Ca3Mg2Al (P4/mmm)

The starting structure is a calculated one from the Alexandria database (agm003439377).

The geometry is from r2SCAN (our DFT code, 500 eV cutoff) under symmetry constraints. Values from PBEsol (our DFT code) follow a separate relaxation.

Computing times, on virtual CPUs of a shared AMD EPYC server
Method | k-points | One run
r2SCAN (our DFT code) | 11×11×3 | 38 s on 1 CPU
PBEsol (our DFT code) | 11×11×3 | 20 s on 1 CPU
SCAN (VASP) | 11×11×3 | not given
HSE06 (our DFT code) | 9×9×3 | 41 s on 4 CPUs
One run is the wall time to compute the 6-atom cell from scratch, at fixed geometry with those k-points, plus any analysis of its bands, orbitals and charges, which differs between methods.

The plasma energy is the unscreened one, from the bands' slopes on the Fermi surface, which was sampled on a fine grid of its own, and not on the k-mesh. It is not the plasmon's energy, which is shifted by transitions between bands. Among metals that have been measured, Drude fits to optical data mostly come within 10% of such values for simple and noble metals. They are up to about 40% lower for transition metals and their compounds, and lower still for strongly correlated ones. The mean over directions is a root mean square. The product ρλ of resistivity and mean free path follows from the Fermi surface alone, which was sampled on a fine grid of its own, and not on the k-mesh. It assumes one mean free path λ for all electrons, and gives neither ρ nor λ by itself. The smaller it is, the less resistivity a thin film's or wire's surfaces add. As a guide to real films it is rough: among metals that have been measured, fits to resistivity against thickness match it for some, and are larger for most, at times tenfold. The mean over directions is a harmonic one.

The crystal is tetragonal (P4/mmm). Its primitive cell in POSCAR format:
Ca3Mg2Al
1.0
3.7736 0 0
0 3.7736 0
0 0 12.3078
Mg Al Ca
2 1 3
Direct
0.5 0.5 0.1744
0.5 0.5 0.8256
0.5 0.5 0.5
0 0 0
0 0 0.3498
0 0 0.6502

At 0 K, PBEsol finds an imaginary vibration in a supercell of 192 atoms, which may only come from too few k-points.

Formation energy (eV/atom): r2SCAN gives −0.124, PBEsol gives −0.129
Volume per atom (Å³): r2SCAN gives 29.21, PBEsol gives 28.21
Drude plasma energy (mean over directions), in eV: r2SCAN gives 4.80, PBEsol gives 4.67
Resistivity times mean free path, ρλ (mean over directions), in 10⁻¹⁶ Ω m²: r2SCAN gives 14.5, PBEsol gives 14.4

It has no band gap in r2SCAN. It has none in HSE06 either.